Trigonal Pd2AuCuSn4 from first principles

The starting structure is that of PdAuSn2 (P-3m1), with 1/2 of the Au replaced by Cu in one ordered arrangement.

How was it computed?
Structure relaxed by r2SCAN in our DFT code. Relaxed separately: PBEsol (our DFT code) and the machine-learned potential PET-MAD-S 1.6.

Computing times, on virtual CPUs of a shared AMD EPYC server
Method | k-points | One run
r2SCAN (our DFT code) | 10×10×3 | 45 s on 1 CPU
r2SCAN (VASP) | 10×10×3 | not given
PBEsol (our DFT code) | 10×10×3 | 46 s on 1 CPU
HSE06 (our DFT code) | 10×10×3 | 46 s on 8 CPUs
HSEsol (our DFT code) | 10×10×3 | 39 s on 8 CPUs
PET-MAD-S 1.6 | n/a | under 1 s on 1 CPU
One run is the wall time to compute the 8-atom cell from scratch, at fixed geometry with those k-points, plus any analysis of its bands, orbitals and charges, which differs between methods.

The density of states is a broadened average over interpolated bands, and can be 20% or more from the value at the Fermi level itself.

What does the calculation predict?
Formation energy (eV/atom): r2SCAN gives −0.290, PBEsol gives −0.353, PET-MAD-S 1.6 gives −0.270
Volume per atom (Å³): r2SCAN gives 20.31, PBEsol gives 19.95, PET-MAD-S 1.6 gives 20.43
Bulk modulus (GPa): PBEsol gives 107, PET-MAD-S 1.6 gives 90
Density of states at E_F (states/eV per atom): r2SCAN gives 0.36, PBEsol gives 0.38
Highest phonon at Γ (cm⁻¹): PBEsol gives 221, PET-MAD-S 1.6 gives 217

It has no band gap in r2SCAN. It has none in HSE06 or HSEsol either. With 13×13×4 k-points in place of 10×10×3, r2SCAN gives a density of states at E_F of 0.32 states/eV per atom.

What is known of its stability?
At 0 K, PBEsol finds no imaginary vibration at the zone centre.

Where are the atoms?
data_Pd2AuCuSn4
_symmetry_space_group_name_H-M 'P-3m1'
_symmetry_Int_Tables_number 164
_cell_length_a 4.139
_cell_length_b 4.139
_cell_length_c 10.954
_cell_angle_alpha 90
_cell_angle_beta 90
_cell_angle_gamma 120
loop_
_atom_site_label
_atom_site_fract_x
_atom_site_fract_y
_atom_site_fract_z
Cu1 0 0 0
Pd1 0 0 0.2399
Sn1 0.6667 0.3333 0.1164
Sn2 0.3333 0.6667 0.3614
Au1 0 0 0.5